FeV3O6F2 (Amm2)

The starting structure is that of V2O3F (Amm2), with the V on one of its sites replaced by Fe.

Method
VASP relaxed the atoms and the lattice in PBE+U, with PBE PAW potentials (O, F, V_pv, Fe_pv), a 520 eV cutoff, Gaussian smearing of 0.05 eV, U = 3.25 eV on V d, U = 5.3 eV on Fe d and 2×5×5 k-points along the computed cell's own vectors. r2SCAN was run once at that geometry, with no U, from the same starting spins. The spins are collinear and spin–orbit coupling is left out, so no moment has an orbital part. An atom's moment is the part within a sphere round it, so the atoms' moments needn't add up to the cell's. In a test, such moments on V to Ni lay typically 0.2 to 0.4 μB from measured ordered moments. In a test, a search of spin orders like the one below ended with antiparallel spins for three in four known antiferromagnets, and with parallel ones for seven in eight ferromagnets.

Computing times, on virtual CPUs of a shared server
Method | k-points | Work | Runs | Total CPU time
PBE+U (VASP) | 2×5×5 | 1 cell of 24 atoms, relaxed | 6 | 8.6 h
r2SCAN (VASP) | 2×5×5 | 1 cell of 24 atoms, fixed geometry | 1 | 2.2 h
A total includes any relaxation, mostly from another method's geometry, and further runs for band edges, spin states, other properties or references, whose cells and meshes can differ.

The PBE+U formation energy is against the pure elements, each relaxed by the same method but with no U on V or Fe. It includes the fitted corrections of Wang et al. (2021) that the Materials Project uses: −0.687 eV for each O, −0.462 eV for each F, −1.700 eV for each V and −2.256 eV for each Fe. In a test on known compounds, such values lay typically 0.05 eV per atom from measured enthalpies, and over 0.18 in one case of ten. It doesn't show whether the crystal is stable against other compounds.

Structure
The crystal is orthorhombic (Amm2). Its 24-atom cell in extended XYZ format, in Å:
24
Lattice="12.0748 0 0 0 3.2044 3.4348 0 -3.2044 3.4348" pbc="T T T"
O 3.019 0 5.498
O 9.056 0 5.498
O 0 0 5.49
O 4.528 -1.231 3.408
O 7.546 -1.231 3.408
O 10.565 -1.237 3.433
O 1.51 -1.237 3.433
O 4.528 1.231 3.408
O 7.546 1.231 3.408
O 10.565 1.237 3.433
O 1.51 1.237 3.433
O 6.037 0 1.315
F 6.037 0 5.47
F 9.071 0 1.351
F 0 0 1.344
F 3.004 0 1.351
V 4.522 0 6.848
V 7.553 0 6.848
V 6.037 0 3.093
V 0 0 3.686
V 3.02 0 3.708
V 9.054 0 3.708
Fe 10.571 0 6.8
Fe 1.504 0 6.8

Spin moments in μB, in the same order of atoms:
PBE+U: 0.00 0.00 0.09 −0.05 −0.05 0.06 0.06 −0.05 −0.05 0.06 0.06 −0.08 0.00 0.05 0.10 0.05 1.89 1.89 1.16 1.18 1.18 1.18 4.34 4.34
r2SCAN: 0.00 0.00 0.12 −0.07 −0.07 0.08 0.08 −0.07 −0.07 0.08 0.08 −0.10 0.01 0.06 0.12 0.06 1.78 1.78 1.26 1.13 1.22 1.22 4.12 4.12

Results
Property | Method and value
Net spin moment of the 24-atom cell | PBE+U gives 18.00 μB, r2SCAN gives 17.66 μB
Formation energy | PBE+U gives −2.473 eV/atom
Volume | PBE+U gives 11.07 Å³ per atom

In PBE+U the state given has parallel spins, and a gap at the computed k-points. Its spins started with sizes of 3 μB on V and 5 μB on Fe. The crystal was first relaxed from a start with parallel spins, and two other patterns of signs were then tried at that geometry. The first state is the one given. The nearest other had antiparallel spins that cancel, and lay 2 meV per atom of Fe or V above it. So small a difference leaves the true order open. The relaxation kept the symmetry of the atoms and their starting spins. Any distortions of under 0.02 Å were then averaged out.